Relaxed structures: Ti4N2AsSb

In Ti4N2AsSb, one N atom in 8 was replaced by O or Se. All runs used one cell of 32 atoms, in which the atoms and the lattice relaxed.

Ti4N2AsSb (P-6m2), relaxed in PBEsol (VASP):
{"group": "P-6m2", "cell": {"a": 3.18, "c": 12.201}, "sites": [["As", "1d", "1/3", "2/3", 0.5], ["N", "2i", "2/3", "1/3", 0.2621], ["Sb", "1a", 0, 0, 0], ["Ti", "2g", 0, 0, 0.3487], ["Ti", "2h", "1/3", "2/3", 0.1786]]}

O substituting for N in Ti4N2AsSb (P-6m2), 1 in 8, relaxed in r2SCAN (VASP):
{"group": "P3m1", "cell": {"a": 6.475, "c": 12.101}, "sites": [["As", "1b", "1/3", "2/3", 0.4993], ["As", "3d", 0.3322, 0.1661, 0.4996], ["N", "1a", 0, 0, 0.7383], ["N", "3d", 0.5, 0, 0.7381], ["N", "3d", 0.5, 0.0001, 0.2619], ["O", "1a", 0, 0, 0.2618], ["Sb", "1c", "2/3", "1/3", 0.0014], ["Sb", "3d", 0.1663, 0.3326, 0.0004], ["Ti", "1b", "1/3", "2/3", 0.1763], ["Ti", "1b", "1/3", "2/3", 0.8224], ["Ti", "1c", "2/3", "1/3", 0.3501], ["Ti", "1c", "2/3", "1/3", 0.6509], ["Ti", "3d", 0.166, 0.3319, 0.6505], ["Ti", "3d", 0.1707, 0.3414, 0.3494], ["Ti", "3d", 0.3326, 0.1663, 0.8231], ["Ti", "3d", 0.3404, 0.1702, 0.1768]]}

O substituting for N in Ti4N2AsSb (P-6m2), 1 in 8, relaxed in PBEsol (VASP):
{"group": "P3m1", "cell": {"a": 6.375, "c": 12.159}, "sites": [["As", "1b", "1/3", "2/3", 0.4994], ["As", "3d", 0.3324, 0.1662, 0.4997], ["N", "1a", 0, 0, 0.7381], ["N", "3d", 0, 0.5, 0.262], ["N", "3d", 0.5001, 0.0002, 0.738], ["O", "1a", 0, 0, 0.262], ["Sb", "1c", "2/3", "1/3", 0.0012], ["Sb", "3d", 0.1665, 0.3329, 0.0003], ["Ti", "1b", "1/3", "2/3", 0.1778], ["Ti", "1b", "1/3", "2/3", 0.821], ["Ti", "1c", "2/3", "1/3", 0.3489], ["Ti", "1c", "2/3", "1/3", 0.6517], ["Ti", "3d", 0.1663, 0.3325, 0.6514], ["Ti", "3d", 0.1697, 0.3394, 0.3484], ["Ti", "3d", 0.333, 0.1665, 0.8216], ["Ti", "3d", 0.3383, 0.1691, 0.1786]]}

Se substituting for N in Ti4N2AsSb (P-6m2), 1 in 8, relaxed in r2SCAN (VASP):
{"group": "P3m1", "cell": {"a": 6.593, "c": 12.152}, "sites": [["As", "1b", "1/3", "2/3", 0.5081], ["As", "3d", 0.334, 0.167, 0.5019], ["N", "1a", 0, 0, 0.7381], ["N", "3d", 0.0003, 0.5001, 0.7382], ["N", "3d", 0.5001, 0.0002, 0.2636], ["Sb", "1c", "2/3", "1/3", 0.9877], ["Sb", "3d", 0.1675, 0.335, 0.9989], ["Se", "1a", 0, 0, 0.2546], ["Ti", "1b", "1/3", "2/3", 0.1747], ["Ti", "1b", "1/3", "2/3", 0.8199], ["Ti", "1c", "2/3", "1/3", 0.3583], ["Ti", "1c", "2/3", "1/3", 0.6522], ["Ti", "3d", 0.1644, 0.3289, 0.6512], ["Ti", "3d", 0.183, 0.366, 0.3587], ["Ti", "3d", 0.331, 0.1655, 0.8215], ["Ti", "3d", 0.3813, 0.1906, 0.1682]]}

Se substituting for N in Ti4N2AsSb (P-6m2), 1 in 8, relaxed in PBEsol (VASP):
{"group": "P3m1", "cell": {"a": 6.497, "c": 12.169}, "sites": [["As", "1b", "1/3", "2/3", 0.5082], ["As", "3d", 0.3338, 0.1669, 0.5021], ["N", "1a", 0, 0, 0.7382], ["N", "3d", 0.0002, 0.5001, 0.7384], ["N", "3d", 0.5, 0.0001, 0.2634], ["Sb", "1c", "2/3", "1/3", 0.9877], ["Sb", "3d", 0.1673, 0.3345, 0.9992], ["Se", "1a", 0, 0, 0.2545], ["Ti", "1b", "1/3", "2/3", 0.1754], ["Ti", "1b", "1/3", "2/3", 0.8195], ["Ti", "1c", "2/3", "1/3", 0.3561], ["Ti", "1c", "2/3", "1/3", 0.6534], ["Ti", "3d", 0.1649, 0.3299, 0.6524], ["Ti", "3d", 0.1827, 0.3653, 0.3575], ["Ti", "3d", 0.3312, 0.1656, 0.8207], ["Ti", "3d", 0.3806, 0.1903, 0.1688]]}
